Relaxed structures: TaRhSn

In TaRhSn, every Ta atom was replaced by V or Nb. Each began in the structure of TaRhSn, and the atoms and the lattice relaxed within its symmetry.

TaRhSn (F-43m), relaxed in r2SCAN (our DFT code):
{"group": "F-43m", "cell": {"a": 6.155}, "sites": [["Rh", "4c", 0.25, 0.25, 0.25], ["Sn", "4b", 0, 0, 0.5], ["Ta", "4a", 0, 0, 0]]}

TaRhSn (F-43m), relaxed in PBEsol (our DFT code):
{"group": "F-43m", "cell": {"a": 6.124}, "sites": [["Rh", "4c", 0.25, 0.25, 0.25], ["Sn", "4b", 0, 0, 0.5], ["Ta", "4a", 0, 0, 0]]}

TaRhSn (F-43m), relaxed in LDA (GPAW):
{"group": "F-43m", "cell": {"a": 6.08}, "sites": [["Rh", "4c", 0.25, 0.25, 0.25], ["Sn", "4b", 0, 0, 0.5], ["Ta", "4a", 0, 0, 0]]}

TaRhSn (F-43m), relaxed in SCAN (VASP):
{"group": "F-43m", "cell": {"a": 6.119}, "sites": [["Rh", "4c", 0.25, 0.25, 0.25], ["Sn", "4b", 0, 0, 0.5], ["Ta", "4a", 0, 0, 0]]}

TaRhSn (F-43m), relaxed in HSE06 (our DFT code):
{"group": "F-43m", "cell": {"a": 6.134}, "sites": [["Rh", "4c", 0.25, 0.25, 0.25], ["Sn", "4b", 0, 0, 0.5], ["Ta", "4a", 0, 0, 0]]}

TaRhSn (F-43m), relaxed in B1WC (VASP):
{"group": "F-43m", "cell": {"a": 6.105}, "sites": [["Rh", "4c", 0.25, 0.25, 0.25], ["Sn", "4b", 0, 0, 0.5], ["Ta", "4a", 0, 0, 0]]}

VRhSn (F-43m), relaxed in r2SCAN (our DFT code):
{"group": "F-43m", "cell": {"a": 6.015}, "sites": [["Rh", "4c", 0.25, 0.25, 0.25], ["Sn", "4b", 0, 0, 0.5], ["V", "4a", 0, 0, 0]]}

VRhSn (F-43m), relaxed in PBEsol (our DFT code):
{"group": "F-43m", "cell": {"a": 5.981}, "sites": [["Rh", "4c", 0.25, 0.25, 0.25], ["Sn", "4b", 0, 0, 0.5], ["V", "4a", 0, 0, 0]]}

VRhSn (F-43m), relaxed in LDA (GPAW):
{"group": "F-43m", "cell": {"a": 5.936}, "sites": [["Rh", "4c", 0.25, 0.25, 0.25], ["Sn", "4b", 0, 0, 0.5], ["V", "4a", 0, 0, 0]]}

VRhSn (F-43m), relaxed in SCAN (VASP):
{"group": "F-43m", "cell": {"a": 5.985}, "sites": [["Rh", "4c", 0.25, 0.25, 0.25], ["Sn", "4b", 0, 0, 0.5], ["V", "4a", 0, 0, 0]]}

VRhSn (F-43m), relaxed in HSE06 (our DFT code):
{"group": "F-43m", "cell": {"a": 5.987}, "sites": [["Rh", "4c", 0.25, 0.25, 0.25], ["Sn", "4b", 0, 0, 0.5], ["V", "4a", 0, 0, 0]]}

VRhSn (F-43m), relaxed in B1WC (VASP):
{"group": "F-43m", "cell": {"a": 5.957}, "sites": [["Rh", "4c", 0.25, 0.25, 0.25], ["Sn", "4b", 0, 0, 0.5], ["V", "4a", 0, 0, 0]]}

NbRhSn (F-43m), relaxed in r2SCAN (our DFT code):
{"group": "F-43m", "cell": {"a": 6.165}, "sites": [["Nb", "4a", 0, 0, 0], ["Rh", "4c", 0.25, 0.25, 0.25], ["Sn", "4b", 0, 0, 0.5]]}

NbRhSn (F-43m), relaxed in PBEsol (our DFT code):
{"group": "F-43m", "cell": {"a": 6.127}, "sites": [["Nb", "4a", 0, 0, 0], ["Rh", "4c", 0.25, 0.25, 0.25], ["Sn", "4b", 0, 0, 0.5]]}

NbRhSn (F-43m), relaxed in LDA (GPAW):
{"group": "F-43m", "cell": {"a": 6.082}, "sites": [["Nb", "4a", 0, 0, 0], ["Rh", "4c", 0.25, 0.25, 0.25], ["Sn", "4b", 0, 0, 0.5]]}

NbRhSn (F-43m), relaxed in SCAN (VASP):
{"group": "F-43m", "cell": {"a": 6.138}, "sites": [["Nb", "4a", 0, 0, 0], ["Rh", "4c", 0.25, 0.25, 0.25], ["Sn", "4b", 0, 0, 0.5]]}

NbRhSn (F-43m), relaxed in HSE06 (our DFT code):
{"group": "F-43m", "cell": {"a": 6.134}, "sites": [["Nb", "4a", 0, 0, 0], ["Rh", "4c", 0.25, 0.25, 0.25], ["Sn", "4b", 0, 0, 0.5]]}

NbRhSn (F-43m), relaxed in B1WC (VASP):
{"group": "F-43m", "cell": {"a": 6.106}, "sites": [["Nb", "4a", 0, 0, 0], ["Rh", "4c", 0.25, 0.25, 0.25], ["Sn", "4b", 0, 0, 0.5]]}

VRhSn (F-43m), held on the lattice of TaRhSn, relaxed in r2SCAN (our DFT code):
{"group": "F-43m", "cell": {"a": 6.155}, "sites": [["Rh", "4c", 0.25, 0.25, 0.25], ["Sn", "4b", 0, 0, 0.5], ["V", "4a", 0, 0, 0]]}

VRhSn (F-43m), held on the lattice of TaRhSn, relaxed in PBEsol (our DFT code):
{"group": "F-43m", "cell": {"a": 6.124}, "sites": [["Rh", "4c", 0.25, 0.25, 0.25], ["Sn", "4b", 0, 0, 0.5], ["V", "4a", 0, 0, 0]]}

VRhSn (F-43m), held on the lattice of TaRhSn, relaxed in LDA (GPAW):
{"group": "F-43m", "cell": {"a": 6.08}, "sites": [["Rh", "4c", 0.25, 0.25, 0.25], ["Sn", "4b", 0, 0, 0.5], ["V", "4a", 0, 0, 0]]}

VRhSn (F-43m), held on the lattice of TaRhSn, relaxed in SCAN (VASP):
{"group": "F-43m", "cell": {"a": 6.119}, "sites": [["Rh", "4c", 0.25, 0.25, 0.25], ["Sn", "4b", 0, 0, 0.5], ["V", "4a", 0, 0, 0]]}

VRhSn (F-43m), held on the lattice of TaRhSn, relaxed in HSE06 (our DFT code):
{"group": "F-43m", "cell": {"a": 6.134}, "sites": [["Rh", "4c", 0.25, 0.25, 0.25], ["Sn", "4b", 0, 0, 0.5], ["V", "4a", 0, 0, 0]]}

VRhSn (F-43m), held on the lattice of TaRhSn, relaxed in B1WC (VASP):
{"group": "F-43m", "cell": {"a": 6.105}, "sites": [["Rh", "4c", 0.25, 0.25, 0.25], ["Sn", "4b", 0, 0, 0.5], ["V", "4a", 0, 0, 0]]}
